MnCo2Al2Ga2 (Fmm2)

MnCo2Al2Ga2 was derived from MnCo2Ga4 (P4/mmm) by making a 1 + 1 superlattice of Ga and Al (001) planes (on the ordered crystal's own axes), then rearranging the Al and Ga atoms into a pattern of space group Fmm2.

How was it computed?
Structure relaxed by PBEsol in the program VASP. Relaxed separately: the machine-learned potential PET-OMat-S.

Computing times, on virtual CPUs of a shared AMD EPYC server
Method | k-points | One run
PBEsol (VASP) | 6×6×6 | not given
TASK (VASP) | 6×6×6 | not given
PET-OMat-S | n/a | under 1 s on 1 CPU
PBEsol+DMFT (w2dynamics) | 6×6×6 | 21 min on 8 CPUs
One run is the wall time to compute the 14-atom cell from scratch, at fixed geometry with those k-points, plus any analysis of its bands, orbitals and charges, which differs between methods. DMFT's k-points and times are for primitive cells, which can have fewer atoms, and one run covers its bands and all the iterations of its loop.

The formation energy's elemental references include antiferromagnetic fcc Mn. The density of states is a broadened average over interpolated bands, and can be 20% or more from the value at the Fermi level itself. Bulk MnCo2Al2Ga2 (Fmm2 order) was computed with parallel spins. At its relaxed geometry under PBEsol, one antiparallel start ends about 40 meV per magnetic atom higher, and no other order was tried. The k-mesh alone can make changes of about 3% in the density of states, so its trend here is hardly resolved.

Where are the atoms?
The crystal is orthorhombic (Fmm2). Its primitive cell in fractional coordinates:
a, b, c = 5.632, 5.632, 6.953 Å; α, β, γ = 113.88°, 113.88°, 90.03°
Mn 0.005 0.005 0.9947
Mn 0.4898 0.4898 0.9947
Co 0.2485 0.2485 0.4976
Co 0.7491 0.7491 0.4976
Co 0.0005 0.4967 0.9971
Co 0.4967 0.0005 0.9971
Al 0.3809 0.8809 0.2618
Al 0.8809 0.3809 0.2618
Al 0.8758 0.8758 0.2516
Al 0.6193 0.6193 0.7387
Ga 0.6165 0.1165 0.7331
Ga 0.1165 0.6165 0.7331
Ga 0.3839 0.3839 0.2678
Ga 0.1114 0.1114 0.7228

What does the calculation predict?
Property | Method and value
Formation energy (eV/atom) | PBEsol gives −0.355, PET-OMat-S gives −0.341
Spin moment per atom (μB) | PBEsol gives 0.22
Volume per atom (Å³) | PBEsol gives 12.91, PET-OMat-S gives 13.43
Density of states within 0.4 eV of E_F (states/eV per atom) | PBEsol gives 0.64

It has no band gap in PBEsol, and the states at the Fermi level are mainly Mn d and Co d. TASK in the program VASP disagrees on the spin moment per atom, giving 0.47 μB. r2SCAN in the program GPAW has no result, as it didn't converge within the allowed steps. Dynamical mean-field theory (PBEsol+DMFT in w2dynamics; U = 7.3 eV and J = 0.88 eV on Co d; U = 6 eV and J = 0.76 eV on Mn d) describes the paramagnet at 600 K. Such results depend on U and J. The paramagnet is a metal whose quasiparticles are damped, so its mass enhancement is rough. It has a mass enhancement of 2.9 and unscreened d moments of up to 1.6 μB.

What is known of its stability?
At 0 K, PET-OMat-S finds it unstable, with imaginary vibration at the zone centre (down to 26i cm⁻¹).